Crystal record: LiCd2La3Pd3 (Amm2)

This crystal was derived from MgLaPd (P-62m) by replacing Mg by Li, then replacing 66.7% of the Li by Cd in an ordered pattern.

Method
Structure relaxed by PBEsol in the program VASP. Also run on that structure: r2SCAN (Quantum ESPRESSO). Relaxed separately: the machine-learned potential PET-OMAD-S.

Computing times, on virtual CPUs of a shared Intel Xeon server
Method | k-points | One run
PBEsol (VASP) | 5×5×8 | not given
r2SCAN (Quantum ESPRESSO) | 5×5×8 | 3.7 min on 16 CPUs
OFR2 (VASP) | 5×5×8 | not given
PET-OMAD-S | n/a | under 1 s on 1 CPU
One run is the wall time to compute the 9-atom cell from scratch, at fixed geometry with those k-points, plus any analysis of its bands, orbitals and charges, which differs between methods.

The density of states is a broadened average over interpolated bands, and can be 20% or more from the value at the Fermi level itself.

Structure
{"space_group": "Amm2 (No. 38)", "abc_angstrom": [4.125, 13.147, 7.519], "angles": [90, 90, 90], "sites": [["Cd", "4e", 0.5, 0.379, 0.3811], ["Li", "2b", 0.5, 0, 0.2279], ["Pd", "2a", 0, 0, 0.0078], ["Pd", "4e", 0.5, 0.334, 0.0005], ["La", "4d", 0, 0.2066, 0.206], ["La", "2a", 0, 0, 0.5892]]}

Stability
At 0 K, PET-OMAD-S finds no imaginary vibration in a supercell of 18 atoms. Its PBEsol energy of mixing from LiLaPd and CdLaPd in the P-62m structure is +4 meV/atom.

Properties
Formation energy (eV/atom): PBEsol gives −0.613, PET-OMAD-S gives −0.643
Volume per atom (Å³): PBEsol gives 22.65, PET-OMAD-S gives 22.64
Bulk modulus (GPa): PET-OMAD-S gives 66
Density of states within 0.4 eV of E_F (states/eV per atom): PBEsol gives 0.69, r2SCAN gives 0.63

It has no band gap in PBEsol. PBEsol in the program GPAW has no result, as it didn't converge within the allowed steps.